Relaxed structures from a DFT study of Zn on Zr's site in ZrO2 (P21/c)

They can include metastable forms and reference structures, such as a clean host or a free molecule. Learned potentials proposed many of the starting structures, and made any amorphous part.

A periodic cell (O48ZnZr23, charge -2), relaxed in r2SCAN:
72
Lattice="6.0144 -5.2253 -5.2696 6.0144 5.2253 -5.2696 3.4302 0 10.5104" pbc="T T T"
O 8.513 0.869 -7.074
Zr 10.298 -0.208 -6.825
Zr 7.352 -2.865 -6.353
Zr 7.333 2.421 -6.362
O 9.077 -1.736 -6.099
O 10.937 1.252 -5.385
O 6.257 -1.248 -5.153
O 6.239 3.975 -5.183
O 11.404 -1.276 -5.148
O 8.063 -3.458 -4.47
O 8.09 1.748 -4.449
Zr 9.769 -2.416 -4.189
Zr 9.828 2.856 -4.163
Zr 6.91 0.223 -3.749
Zr 12.052 0.216 -3.748
O 8.65 -0.855 -3.455
O 5.34 1.315 -2.769
O 10.478 1.352 -2.756
O 5.3 -3.89 -2.729
O 5.854 -1.359 -2.528
O 10.967 -1.338 -2.518
O 5.767 3.811 -2.489
O 2.536 0.859 -1.836
O 7.665 0.873 -1.819
O 12.8 0.868 -1.831
O 7.703 -4.34 -1.738
Zr 4.262 -0.241 -1.55
Zr 9.397 -0.218 -1.535
Zr 14.576 -0.193 -1.535
Zr 6.492 -2.877 -1.14
Zr 6.467 2.395 -1.114
O 3.075 -1.754 -0.831
O 8.222 -1.734 -0.822
O 8.214 3.47 -0.822
O 4.907 1.261 -0.133
O 10.055 1.271 -0.124
O 5.397 -1.263 0.101
O 10.547 -1.26 0.108
O 7.226 -3.468 0.84
O 7.234 1.742 0.819
O 12.381 1.747 0.804
Zr 8.971 -2.397 1.089
Zr 8.963 2.846 1.091
Zn 1.016 0.162 1.547
Zr 6.047 0.218 1.515
Zr 11.202 0.229 1.526
O 2.697 -0.891 1.827
O 7.792 -0.862 1.798
O 12.915 -0.873 1.786
O 7.781 4.359 1.801
O 9.66 -3.897 2.457
O 4.489 1.347 2.499
O 9.619 1.358 2.504
O 5.011 -1.345 2.744
O 10.099 -1.349 2.734
O 10.124 3.887 2.713
O 6.815 0.887 3.432
Zr 3.366 -0.214 3.71
Zr 8.538 -0.226 3.729
Zr 5.632 2.401 4.147
Zr 5.628 -2.827 4.152
O 7.336 -1.716 4.431
O 7.342 3.515 4.432
O 9.095 -3.857 5.003
O 4.072 1.281 5.129
O 9.197 1.277 5.125
O 4.524 -1.264 5.364
O 6.406 1.742 6.054
Zr 8.147 2.882 6.348
Zr 8.168 -2.463 6.351
Zr 5.231 0.218 6.755
O 6.947 -0.898 7.053

A periodic cell (O48ZnZr23), relaxed in r2SCAN:
72
Lattice="6.0144 -5.2253 -5.2696 6.0144 5.2253 -5.2696 3.4302 0 10.5104" pbc="T T T"
O 8.502 0.837 -7.073
Zr 10.242 -0.24 -6.784
Zr 7.328 2.4 -6.38
O 8.995 -1.858 -5.934
O 10.919 1.262 -5.379
O 6.294 -1.282 -5.164
O 6.21 3.915 -5.207
O 11.371 -1.273 -5.136
O 8.089 1.737 -4.482
Zr 9.797 2.842 -4.171
Zr 4.757 -2.463 -4.148
Zr 9.857 -2.374 -4.078
Zr 6.911 0.234 -3.758
Zr 12.081 0.232 -3.771
O 7.971 -3.536 -3.596
O 8.664 -0.833 -3.446
O 5.329 1.328 -2.759
O 10.526 1.359 -2.768
O 5.311 -3.906 -2.671
O 5.825 -1.32 -2.547
O 10.969 -1.332 -2.521
O 5.77 3.855 -2.491
O 7.993 -3.93 -2.141
O 7.696 0.963 -1.874
O 12.904 0.974 -1.938
O 2.48 0.872 -1.782
Zr 4.216 -0.214 -1.546
Zr 9.385 -0.183 -1.54
Zr 14.582 -0.21 -1.549
Zr 6.407 -2.806 -1.167
Zr 6.462 2.404 -1.126
O 3.055 -1.748 -0.825
O 8.135 -1.615 -0.8
O 8.144 3.628 -0.789
O 4.887 1.272 -0.116
O 10.088 1.294 -0.147
O 5.387 -1.285 0.082
O 10.518 -1.268 0.09
O 7.341 -3.667 0.551
O 7.279 1.695 0.746
O 12.464 1.654 0.756
Zr 8.947 -2.404 1.004
Zr 8.963 2.855 1.075
Zn 0.861 -0.073 1.472
Zr 6.085 0.215 1.483
Zr 11.21 0.223 1.502
O 7.731 -0.976 1.838
O 12.857 -0.968 1.888
O 2.645 -0.913 1.859
O 7.739 4.283 1.86
O 9.637 -3.892 2.406
O 4.573 1.344 2.489
O 9.636 1.343 2.471
O 4.998 -1.331 2.743
O 10.076 -1.348 2.686
O 10.11 3.888 2.704
O 6.871 0.923 3.388
Zr 3.441 -0.251 3.664
Zr 8.525 -0.224 3.723
Zr 10.687 -2.79 4.007
Zr 5.664 -2.833 4.148
Zr 5.655 2.396 4.147
O 7.353 -1.701 4.488
O 7.291 3.59 4.492
O 9.276 -3.888 5.046
O 4.086 1.263 5.08
O 9.189 1.256 5.121
O 4.536 -1.281 5.351
O 6.41 1.701 6.039
Zr 8.113 2.855 6.355
Zr 5.218 0.197 6.748
O 6.918 -0.928 7.076

A periodic cell (O48ZnZr23, charge +2), relaxed in r2SCAN:
72
Lattice="6.0144 -5.2253 -5.2696 6.0144 5.2253 -5.2696 3.4302 0 10.5104" pbc="T T T"
O 8.525 0.924 -7.017
Zr 10.218 -0.258 -6.785
Zr 7.288 2.443 -6.311
O 9.029 -1.763 -5.95
O 10.913 1.271 -5.365
O 11.465 -1.245 -5.156
O 6.272 -1.302 -5.149
O 6.165 3.917 -5.128
O 8.086 1.848 -4.331
Zr 9.941 2.685 -4.242
Zr 10.03 -2.325 -4.136
Zr 6.94 0.18 -3.744
Zr 12.156 0.22 -3.72
Zn 6.481 -5.168 -3.628
O 8.66 -0.971 -3.441
O 5.371 1.275 -2.766
O 5.228 -3.899 -2.696
O 10.537 1.314 -2.746
O 5.859 -1.373 -2.553
O 11.044 -1.324 -2.517
O 5.738 3.795 -2.477
O 7.673 -4.41 -1.949
O 12.889 0.947 -1.855
O 7.685 0.807 -1.813
O 2.588 0.949 -1.843
Zr 4.303 -0.208 -1.546
Zr 9.421 -0.241 -1.522
Zr 14.577 -0.212 -1.499
Zr 6.509 -2.864 -1.179
Zr 6.542 2.368 -1.145
O 8.251 -1.798 -0.861
O 8.256 3.491 -0.936
O 2.972 -1.57 -0.634
O 4.962 1.272 -0.124
O 10.063 1.27 -0.13
O 5.429 -1.305 0.056
O 10.536 -1.274 0.125
O 7.277 -3.54 0.713
O 2.416 1.408 0.698
O 12.405 1.685 0.759
O 7.254 1.75 0.801
Zr 8.962 -2.398 1.086
O 2.401 0.152 1.124
Zr 8.987 2.818 1.092
Zr 6.06 0.218 1.497
Zr 11.194 0.228 1.534
O 7.725 -0.932 1.818
O 7.83 4.344 1.817
O 12.861 -0.939 1.877
O 9.658 -3.891 2.493
O 4.484 1.373 2.525
O 9.619 1.351 2.513
O 4.688 -1.313 2.626
O 10.079 -1.345 2.738
O 10.127 3.887 2.766
O 6.798 0.867 3.407
Zr 8.519 -0.221 3.733
Zr 3.394 -0.114 3.802
Zr 10.717 -2.826 4.084
Zr 5.606 -2.83 4.162
Zr 5.652 2.394 4.17
O 7.295 -1.687 4.479
O 7.315 3.521 4.47
O 9.269 -3.919 5.128
O 9.226 1.243 5.141
O 4.055 1.262 5.165
O 4.54 -1.266 5.371
O 6.413 1.652 6.035
Zr 8.127 -2.439 6.35
Zr 8.091 2.805 6.377
Zr 5.212 0.183 6.808
O 6.89 -0.982 7.172

A periodic cell (O48ZnZr23, charge -1, atomic moments summing to 0.9 μB), relaxed in r2SCAN:
72
Lattice="6.0144 -5.2253 -5.2696 6.0144 5.2253 -5.2696 3.4302 0 10.5104" pbc="T T T"
O 8.528 0.886 -7.074
Zr 10.289 -0.218 -6.816
Zr 7.337 2.431 -6.362
Zr 7.34 -2.863 -6.341
O 9.07 -1.736 -6.081
O 10.92 1.273 -5.383
O 11.401 -1.275 -5.152
O 6.254 -1.234 -5.154
O 6.254 4.012 -5.158
O 8.043 -3.475 -4.432
O 8.085 1.77 -4.442
Zr 9.757 -2.425 -4.178
Zr 9.817 2.851 -4.165
Zr 12.046 0.196 -3.753
Zr 6.91 0.236 -3.749
O 8.649 -0.846 -3.461
O 5.339 1.331 -2.765
O 10.48 1.351 -2.763
O 5.36 -3.892 -2.735
O 5.84 -1.341 -2.533
O 10.969 -1.336 -2.523
O 5.787 3.835 -2.492
O 12.818 0.894 -1.868
O 2.529 0.871 -1.828
O 7.663 0.876 -1.816
O 7.66 -4.386 -1.718
Zr 4.25 -0.217 -1.548
Zr 9.394 -0.212 -1.539
Zr 14.583 -0.179 -1.537
Zr 6.451 -2.822 -1.138
Zr 6.473 2.404 -1.116
O 3.077 -1.741 -0.818
O 8.223 -1.749 -0.847
O 8.229 3.474 -0.823
O 4.908 1.265 -0.128
O 10.064 1.271 -0.126
O 5.402 -1.27 0.1
O 10.548 -1.263 0.106
O 7.265 -3.524 0.755
O 7.241 1.741 0.815
O 12.398 1.735 0.796
Zr 8.993 -2.394 1.076
Zr 8.967 2.843 1.094
Zr 6.056 0.227 1.509
Zr 11.207 0.228 1.527
Zn 0.991 0.133 1.593
O 7.78 -0.893 1.792
O 12.916 -0.876 1.804
O 7.779 4.354 1.798
O 2.674 -0.866 1.856
O 9.663 -3.892 2.449
O 4.486 1.339 2.503
O 9.627 1.355 2.501
O 5 -1.346 2.738
O 10.103 -1.348 2.735
O 10.125 3.892 2.719
O 6.824 0.894 3.419
Zr 3.42 -0.243 3.721
Zr 8.543 -0.219 3.724
Zr 5.646 2.407 4.142
Zr 5.638 -2.833 4.154
O 7.326 -1.694 4.442
O 7.355 3.53 4.435
O 9.093 -3.841 5.001
O 4.075 1.276 5.113
O 9.2 1.295 5.12
O 4.537 -1.267 5.365
O 6.408 1.749 6.05
Zr 8.164 -2.447 6.34
Zr 8.153 2.891 6.351
Zr 5.235 0.225 6.757
O 6.94 -0.895 7.06

A periodic cell (O48ZnZr23, charge +1, atomic moments summing to 0.9 μB), relaxed in r2SCAN:
72
Lattice="6.0144 -5.2253 -5.2696 6.0144 5.2253 -5.2696 3.4302 0 10.5104" pbc="T T T"
Zn 12.437 0.07 -8.951
O 8.496 0.861 -7.013
Zr 10.221 -0.26 -6.794
Zr 7.319 2.433 -6.324
O 9.052 -1.78 -5.98
O 10.916 1.259 -5.357
O 11.474 -1.244 -5.163
O 6.179 3.906 -5.163
O 6.281 -1.307 -5.15
O 8.364 -3.719 -4.47
O 8.076 1.86 -4.317
Zr 9.936 2.69 -4.258
Zr 10.026 -2.319 -4.144
Zr 6.94 0.178 -3.74
Zr 12.155 0.226 -3.72
O 8.685 -0.928 -3.459
O 5.367 1.277 -2.764
O 5.22 -3.881 -2.695
O 10.539 1.318 -2.742
O 5.867 -1.373 -2.55
O 11.051 -1.323 -2.522
O 5.743 3.792 -2.494
O 7.642 -4.434 -1.808
O 7.674 0.795 -1.799
O 2.554 0.895 -1.82
O 12.868 0.905 -1.826
Zr 4.282 -0.227 -1.535
Zr 9.422 -0.24 -1.528
Zr 14.587 -0.221 -1.518
Zr 6.517 -2.868 -1.166
Zr 6.533 2.368 -1.148
O 8.267 -1.802 -0.862
O 8.27 3.453 -0.939
O 3.041 -1.686 -0.712
O 4.948 1.272 -0.12
O 10.06 1.265 -0.128
O 5.441 -1.288 0.068
O 10.548 -1.27 0.118
O 7.239 -3.472 0.79
O 12.385 1.713 0.774
O 7.237 1.767 0.816
Zr 8.967 -2.393 1.089
Zr 8.989 2.815 1.078
O 2.376 0.223 1.229
Zr 6.052 0.218 1.503
Zr 11.201 0.224 1.533
O 7.758 -0.885 1.797
O 12.886 -0.923 1.843
O 7.848 4.367 1.787
O 9.655 -3.893 2.488
O 9.616 1.348 2.505
O 4.486 1.386 2.536
O 4.681 -1.31 2.616
O 10.089 -1.358 2.736
O 10.143 3.873 2.743
O 6.785 0.84 3.43
Zr 8.528 -0.224 3.732
Zr 3.37 -0.108 3.803
Zr 10.734 -2.843 4.088
Zr 5.604 -2.829 4.157
Zr 5.651 2.391 4.17
O 7.316 -1.718 4.44
O 7.334 3.491 4.436
O 9.246 -3.921 5.107
O 9.228 1.23 5.142
O 4.05 1.265 5.173
O 4.545 -1.262 5.359
O 6.399 1.688 6.048
Zr 8.131 -2.434 6.35
Zr 8.108 2.795 6.36
Zr 5.222 0.188 6.802
O 6.927 -0.935 7.113

A periodic cell (O48ZnZr23, charge +2), relaxed in r2SCAN:
72
Lattice="6.0144 -5.2253 -5.2696 6.0144 5.2253 -5.2696 3.4302 0 10.5104" pbc="T T T"
O 8.638 0.953 -7.076
Zr 10.335 -0.157 -6.828
Zr 7.374 -2.795 -6.402
Zr 7.346 2.468 -6.375
O 9.1 -1.695 -6.149
O 10.928 1.31 -5.338
O 6.203 3.986 -5.264
O 11.399 -1.313 -5.245
O 6.241 -1.224 -5.19
O 8.069 -3.413 -4.492
O 8.057 1.859 -4.387
Zn 6.755 -4.815 -4.168
Zr 9.767 -2.418 -4.23
Zr 9.873 2.689 -4.225
Zr 12.058 0.07 -3.79
Zr 6.921 0.244 -3.761
O 8.677 -0.801 -3.53
O 10.505 1.276 -2.773
O 7.646 4.636 -2.787
O 5.467 -3.84 -2.698
O 5.35 1.469 -2.735
O 10.993 -1.389 -2.598
O 5.822 -1.259 -2.574
O 6.397 3.884 -2.486
O 12.857 0.947 -1.986
O 2.538 0.914 -1.864
O 7.657 0.765 -1.796
Zr 4.218 -0.166 -1.558
Zr 9.426 -0.229 -1.582
Zr 14.56 -0.187 -1.618
Zr 6.429 -2.674 -1.175
Zr 6.559 2.3 -1.039
O 8.295 -1.865 -0.937
O 8.324 3.325 -0.797
O 3.028 -1.606 -0.67
O 7.444 -4.495 -0.559
O 4.914 1.219 -0.082
O 10.12 1.238 -0.136
O 5.445 -1.32 0.068
O 10.602 -1.266 0.08
O 7.378 -3.627 0.663
O 12.441 1.71 0.729
O 7.269 1.651 0.847
Zr 9.109 -2.345 1.069
Zr 9.022 2.773 1.102
Zr 6.009 0.188 1.533
Zr 11.302 0.231 1.515
O 7.715 -1.031 1.794
O 13.134 -0.848 1.823
O 7.795 4.304 1.759
O 9.681 -3.855 2.432
O 4.359 1.27 2.525
O 9.709 1.316 2.493
O 4.676 -1.359 2.64
O 10.15 -1.305 2.688
O 10.139 3.889 2.678
O 6.793 0.849 3.38
Zr 8.544 -0.233 3.69
Zr 3.336 -0.232 3.873
Zr 5.633 -2.85 4.117
Zr 5.63 2.366 4.097
O 7.29 -1.666 4.442
O 7.31 3.522 4.368
O 9.089 -3.83 4.963
O 4.071 1.264 5.14
O 9.229 1.287 5.084
O 4.551 -1.255 5.329
O 6.427 1.725 5.99
Zr 8.147 2.834 6.216
Zr 8.147 -2.395 6.308
Zr 5.237 0.22 6.752
O 6.91 -0.927 7.099

A periodic cell (O96ZnZr47, charge -2), relaxed in r2SCAN:
144
Lattice="-4.2916 10.4506 -5.2504 -4.2916 -10.4506 -5.2504 -6.8758 0 10.5295" pbc="T T T"
Zn -7.561 0.149 -8.96
O -8.814 -1.413 -7.732
O -6.919 -4.359 -7.065
O -6.904 0.869 -6.977
Zr -10.296 -0.21 -6.804
Zr -8.11 -2.839 -6.36
Zr -8.097 2.349 -6.383
O -6.371 -1.769 -6.059
O -6.37 3.486 -6.068
O -4.635 -9.091 -5.482
O -4.53 -3.958 -5.366
O -4.518 1.271 -5.363
O -4.53 6.493 -5.371
O -9.681 1.262 -5.345
O -9.191 -1.271 -5.121
O -7.354 -3.491 -4.412
O -7.368 1.758 -4.401
O -7.345 6.972 -4.427
Zr -5.624 2.825 -4.155
Zr -5.569 -7.689 -4.142
Zr -10.769 -2.398 -4.15
Zr -5.621 -2.398 -4.148
Zr -5.58 8.099 -4.147
Zr -8.515 -5.027 -3.716
Zr -3.388 -5.011 -3.73
Zr -8.539 0.221 -3.719
Zr -3.386 0.215 -3.73
Zr -3.383 5.445 -3.734
Zr -8.526 5.452 -3.73
O -6.793 -6.12 -3.433
O -11.947 -0.878 -3.434
O -6.804 -0.869 -3.44
O -6.802 4.354 -3.44
O -4.961 6.54 -2.751
O -5.003 -9.106 -2.708
O -10.105 -3.889 -2.734
O -4.959 -3.887 -2.737
O -10.113 1.343 -2.724
O -4.973 1.337 -2.742
O -4.454 -6.574 -2.514
O -9.627 -1.354 -2.499
O -4.481 -1.35 -2.507
O -9.626 3.878 -2.5
O -4.479 3.868 -2.511
O -7.78 -4.369 -1.792
O -2.631 -4.352 -1.806
O -12.928 0.855 -1.804
O -7.794 0.859 -1.785
O -2.652 0.862 -1.813
O -7.784 6.089 -1.797
Zr -6.039 -5.462 -1.528
Zr -11.205 -0.23 -1.506
Zr -6.052 -0.222 -1.519
Zr -6.046 5.004 -1.525
Zr -8.97 -2.846 -1.09
Zr -3.803 -2.831 -1.09
Zr -8.977 2.394 -1.082
Zr -3.807 2.389 -1.096
Zr -8.954 7.619 -1.088
O -7.232 -6.973 -0.809
O -12.372 -1.761 -0.811
O -7.234 -1.754 -0.814
O -2.098 -1.722 -0.816
O -7.237 3.477 -0.813
O -2.108 3.504 -0.815
O -7.23 8.706 -0.809
O -10.529 -3.977 -0.104
O -5.39 -3.958 -0.111
O -10.544 1.256 -0.098
O -5.4 1.266 -0.111
O -10.541 6.49 -0.097
O -5.386 6.486 -0.112
O -10.057 -6.503 0.132
O -4.91 -6.489 0.12
O -10.049 -1.276 0.128
O -4.916 -1.268 0.121
O -10.066 3.948 0.132
O -4.915 3.954 0.119
O -8.208 -8.709 0.826
O -13.369 -3.491 0.837
O -8.215 -3.488 0.837
O -8.217 1.739 0.835
O -3.077 1.745 0.826
O -13.404 1.759 0.83
O -8.215 6.957 0.833
Zr -6.471 -7.619 1.108
Zr -11.644 -2.376 1.137
Zr -6.481 -2.401 1.112
Zr -11.703 2.793 1.113
Zr -6.485 2.83 1.109
Zr -9.404 -5.017 1.546
Zr -9.407 0.212 1.544
Zr -4.244 0.219 1.531
Zr -9.412 5.435 1.546
O -7.661 -6.097 1.818
O -12.754 -0.898 1.849
O -7.658 -0.869 1.812
O -2.532 -0.875 1.807
O -12.813 4.373 1.826
O -7.67 4.351 1.817
O -10.971 -3.885 2.534
O -5.815 -3.884 2.521
O -10.964 1.341 2.533
O -5.827 1.343 2.517
O -10.976 6.578 2.533
O -10.482 9.109 2.746
O -10.494 -6.581 2.763
O -10.442 -1.352 2.768
O -5.341 -1.351 2.75
O -10.498 3.879 2.768
O -5.341 3.873 2.751
O -8.643 -4.358 3.464
O -8.637 0.871 3.461
O -3.503 0.858 3.453
O -8.654 6.091 3.463
Zr -6.911 -5.455 3.748
Zr -12.1 -0.223 3.731
Zr -6.91 -0.224 3.738
Zr -6.92 5.008 3.739
Zr -12.067 -5.461 3.758
Zr -12.066 5.002 3.754
Zr -9.839 -8.101 4.202
Zr -9.833 -2.832 4.171
Zr -9.835 2.389 4.168
Zr -4.668 2.384 4.154
Zr -9.843 7.648 4.185
O -8.096 -6.971 4.441
O -8.089 -1.746 4.448
O -8.093 3.477 4.448
O -6.243 1.264 5.139
O -10.921 -6.481 5.389
O -10.925 -1.273 5.393
O -5.764 -1.272 5.375
O -10.915 3.956 5.393
O -10.935 9.193 5.362
O -9.078 -3.479 6.095
O -9.069 1.737 6.091
Zr -7.344 -2.388 6.374
Zr -7.336 2.827 6.374
Zr -5.097 0.214 6.781
O -8.526 -0.871 7.078
O -8.526 4.345 7.08
O -6.664 1.328 7.748
Zr -7.757 -0.2 9.025

A periodic cell (O96ZnZr47), relaxed in r2SCAN:
144
Lattice="-4.2916 10.4506 -5.2504 -4.2916 -10.4506 -5.2504 -6.8758 0 10.5295" pbc="T T T"
Zn -7.707 -0.075 -9.044
O -9.245 1.348 -7.902
O -8.802 -1.382 -7.743
O -6.586 1.305 -7.379
O -6.915 -4.318 -7.072
Zr -10.326 -0.21 -6.781
Zr -8.126 -2.821 -6.356
Zr -8.163 2.432 -6.377
O -6.442 -1.612 -6.026
O -6.442 3.598 -6.006
O -4.462 -9.124 -5.425
O -4.538 -3.951 -5.37
O -4.505 1.254 -5.39
O -4.535 6.483 -5.362
O -9.687 1.282 -5.327
O -9.209 -1.262 -5.118
O -7.246 1.56 -4.653
O -7.335 -3.498 -4.452
O -7.348 6.93 -4.439
Zr -5.627 2.819 -4.184
Zr -5.551 -7.686 -4.126
Zr -10.777 -2.385 -4.135
Zr -5.632 -2.376 -4.145
Zr -5.626 8.067 -4.144
Zr -8.514 -5.014 -3.729
Zr -3.388 -4.993 -3.727
Zr -8.534 0.22 -3.727
Zr -3.383 0.21 -3.733
Zr -8.54 5.436 -3.707
Zr -3.396 5.439 -3.734
O -6.797 -6.132 -3.434
O -11.963 -0.861 -3.408
O -6.843 -0.92 -3.382
O -6.861 4.253 -3.388
O -4.954 1.338 -2.759
O -10.103 -3.881 -2.736
O -4.969 -3.868 -2.737
O -10.109 1.341 -2.712
O -4.971 6.544 -2.745
O -4.472 -6.534 -2.515
O -9.636 -1.333 -2.49
O -4.485 -1.334 -2.511
O -9.654 3.874 -2.474
O -4.478 3.874 -2.514
O -7.741 0.947 -1.865
O -7.778 -4.337 -1.812
O -2.626 -4.313 -1.83
O -2.618 0.881 -1.823
O -7.773 6.098 -1.81
O -12.979 0.874 -1.722
Zr -6.066 -5.439 -1.528
Zr -11.224 -0.212 -1.488
Zr -6.046 -0.216 -1.515
Zr -6.046 4.991 -1.517
Zr -8.973 -2.821 -1.09
Zr -3.822 -2.829 -1.093
Zr -8.97 2.392 -1.076
Zr -3.795 2.393 -1.104
Zr -8.964 7.603 -1.088
O -7.252 -6.944 -0.777
O -12.394 -1.745 -0.793
O -7.256 -1.712 -0.777
O -2.123 -1.711 -0.803
O -7.257 3.508 -0.771
O -2.068 3.487 -0.807
O -7.247 8.713 -0.791
O -12.461 3.372 -0.644
O -10.533 -3.956 -0.107
O -5.399 -3.966 -0.102
O -10.563 1.273 -0.075
O -5.372 1.277 -0.112
O -10.547 6.472 -0.092
O -5.387 6.495 -0.111
O -10.059 -6.487 0.128
O -4.909 -6.51 0.123
O -10.065 -1.267 0.137
O -4.915 -1.271 0.127
O -4.901 3.953 0.118
O -10.084 3.94 0.162
O -8.221 -8.714 0.847
O -13.374 -3.5 0.826
O -8.205 -3.503 0.837
O -8.192 1.712 0.811
O -3.021 1.713 0.811
O -8.214 6.965 0.835
Zr -6.498 -7.626 1.125
Zr -11.661 -2.384 1.126
Zr -6.47 -2.409 1.124
Zr -6.472 2.834 1.113
Zr -11.603 2.838 1.228
Zr -9.401 -4.996 1.533
Zr -9.363 0.203 1.535
Zr -4.237 0.221 1.532
Zr -9.392 5.454 1.551
O -13.482 1.676 1.699
O -7.649 -0.892 1.836
O -2.537 -0.892 1.834
O -7.672 4.342 1.83
O -7.713 -6.151 1.896
O -12.804 -0.921 1.892
O -12.804 4.381 1.852
O -10.964 -3.881 2.53
O -5.84 -3.919 2.54
O -10.878 1.337 2.535
O -5.815 1.338 2.516
O -10.967 6.58 2.537
O -10.52 -6.567 2.735
O -5.334 3.88 2.749
O -5.328 -1.366 2.754
O -10.459 -1.345 2.776
O -10.496 3.876 2.776
O -10.489 9.115 2.751
O -8.665 -4.405 3.494
O -8.606 0.864 3.466
O -3.49 0.881 3.452
O -8.643 6.097 3.458
Zr -12.014 -0.257 3.703
Zr -6.892 -0.23 3.747
Zr -6.905 5.02 3.734
Zr -6.95 -5.495 3.793
Zr -12.096 -5.43 3.76
Zr -12.084 5.025 3.77
Zr -9.929 -8.018 4.074
Zr -9.816 -2.844 4.18
Zr -9.807 2.374 4.176
Zr -4.674 2.391 4.157
Zr -9.844 7.63 4.176
O -8.082 -1.76 4.449
O -8.091 3.49 4.446
O -6.239 1.268 5.142
O -10.972 9.135 5.339
O -10.893 -6.495 5.388
O -10.92 -1.288 5.383
O -5.763 -1.275 5.386
O -10.932 3.937 5.392
O -9.076 -3.482 6.089
O -9.07 1.731 6.083
Zr -7.36 2.841 6.343
Zr -7.341 -2.393 6.377
Zr -5.11 0.206 6.793
O -8.527 -0.881 7.09
O -8.54 4.354 7.085
O -6.691 1.348 7.733
Zr -7.762 -0.217 9.02

A periodic cell (O96ZnZr47, charge +2), relaxed in r2SCAN:
144
Lattice="-4.2916 10.4506 -5.2504 -4.2916 -10.4506 -5.2504 -6.8758 0 10.5295" pbc="T T T"
Zn -8.136 0.079 -8.876
O -8.868 -1.412 -7.726
O -6.936 0.836 -7.164
O -6.943 -4.38 -7.053
Zr -10.387 -0.225 -6.759
Zr -8.121 -2.835 -6.367
Zr -8.138 2.372 -6.387
O -6.375 -1.72 -6.169
O -6.385 3.463 -6.075
O -4.479 -9.134 -5.391
O -4.542 -3.964 -5.388
O -9.689 1.257 -5.351
O -4.518 6.472 -5.356
O -4.526 1.268 -5.349
O -9.213 -1.278 -5.13
O -7.318 1.669 -4.513
O -7.377 6.919 -4.458
O -7.354 -3.472 -4.45
Zr -5.62 -7.648 -4.158
Zr -5.624 -2.404 -4.172
Zr -10.765 -2.4 -4.143
Zr -5.635 2.835 -4.146
Zr -5.676 8.042 -4.141
Zr -8.526 -5.012 -3.739
Zr -3.395 -5.029 -3.739
Zr -8.533 0.197 -3.745
Zr -3.375 0.209 -3.709
Zr -8.561 5.425 -3.725
Zr -3.399 5.442 -3.721
O -6.803 -6.108 -3.454
O -6.8 -0.885 -3.465
O -12 -0.927 -3.36
O -6.841 4.312 -3.431
O -4.959 -3.891 -2.764
O -5.081 -9.087 -2.693
O -10.103 -3.884 -2.729
O -10.104 1.326 -2.739
O -4.962 1.343 -2.741
O -4.979 6.537 -2.743
O -4.475 -6.579 -2.527
O -4.486 -1.353 -2.526
O -9.631 -1.343 -2.515
O -9.649 3.862 -2.502
O -4.48 3.886 -2.523
O -7.771 -4.356 -1.825
O -2.625 -4.363 -1.84
O -12.898 0.95 -1.83
O -7.765 0.881 -1.835
O -2.637 0.874 -1.812
O -7.794 6.101 -1.811
Zr -6.057 -5.465 -1.534
Zr -11.176 -0.188 -1.528
Zr -6.037 -0.219 -1.534
Zr -6.056 5.013 -1.524
Zr -8.928 -2.827 -1.126
Zr -3.834 -2.849 -1.114
Zr -8.931 2.389 -1.116
Zr -3.827 2.395 -1.103
Zr -8.987 7.613 -1.098
O -7.261 -6.957 -0.793
O -7.239 -1.735 -0.821
O -2.141 -1.74 -0.823
O -7.233 3.486 -0.802
O -2.08 3.471 -0.84
O -7.284 8.729 -0.775
O -12.426 3.469 -0.683
O -12.489 -1.562 -0.64
O -5.417 -3.977 -0.117
O -10.558 -3.936 -0.104
O -10.506 1.286 -0.106
O -5.406 1.268 -0.115
O -10.554 6.496 -0.09
O -5.401 6.494 -0.11
O -10.069 -6.478 0.115
O -4.907 -6.525 0.105
O -10.051 -1.28 0.091
O -4.927 -1.281 0.111
O -10.012 3.996 0.131
O -4.909 3.957 0.109
O -13.035 1.436 0.704
O -8.21 -8.753 0.81
O -8.221 -3.515 0.803
O -8.22 1.738 0.834
O -3.072 1.726 0.803
O -8.21 6.972 0.82
O -13.405 -3.344 0.944
Zr -11.547 -2.534 1.03
Zr -6.483 -7.646 1.099
Zr -6.487 -2.41 1.105
Zr -6.481 2.836 1.11
Zr -11.459 2.92 1.149
O -13.068 0.192 1.157
Zr -9.365 -5.04 1.544
Zr -9.403 0.22 1.524
Zr -4.267 0.217 1.519
Zr -9.383 5.514 1.571
O -7.731 -0.921 1.829
O -2.568 -0.895 1.824
O -7.68 4.371 1.836
O -7.695 -6.163 1.874
O -12.848 4.236 1.86
O -10.936 -3.908 2.522
O -5.849 -3.907 2.52
O -5.859 1.335 2.511
O -10.977 1.391 2.547
O -10.994 6.584 2.548
O -10.806 -1.313 2.641
O -10.508 -6.59 2.74
O -5.38 -1.359 2.741
O -5.343 3.877 2.735
O -10.449 3.932 2.775
O -10.503 9.123 2.775
O -3.537 0.864 3.444
O -8.645 -4.363 3.466
O -8.689 0.84 3.455
O -8.616 6.202 3.498
Zr -12.095 -5.452 3.745
Zr -6.933 -0.227 3.736
Zr -6.914 5.005 3.714
Zr -6.923 -5.458 3.756
Zr -12.087 -0.115 3.827
Zr -12.085 4.995 3.765
Zr -9.897 -8.047 4.102
Zr -4.692 2.387 4.148
Zr -9.863 -2.838 4.167
Zr -9.815 2.405 4.183
Zr -9.906 7.682 4.22
O -8.159 -1.73 4.447
O -8.097 3.486 4.431
O -6.267 1.27 5.14
O -10.904 -6.511 5.379
O -10.925 -1.265 5.37
O -5.811 -1.275 5.377
O -10.936 3.944 5.391
O -11.04 9.149 5.384
O -9.084 -3.522 6.051
O -9.078 1.743 6.084
Zr -7.37 -2.397 6.372
Zr -7.35 2.832 6.351
Zr -5.128 0.203 6.782
O -8.516 4.391 7.042
O -8.542 -0.89 7.098
O -6.688 1.334 7.759
Zr -7.791 -0.218 9.037
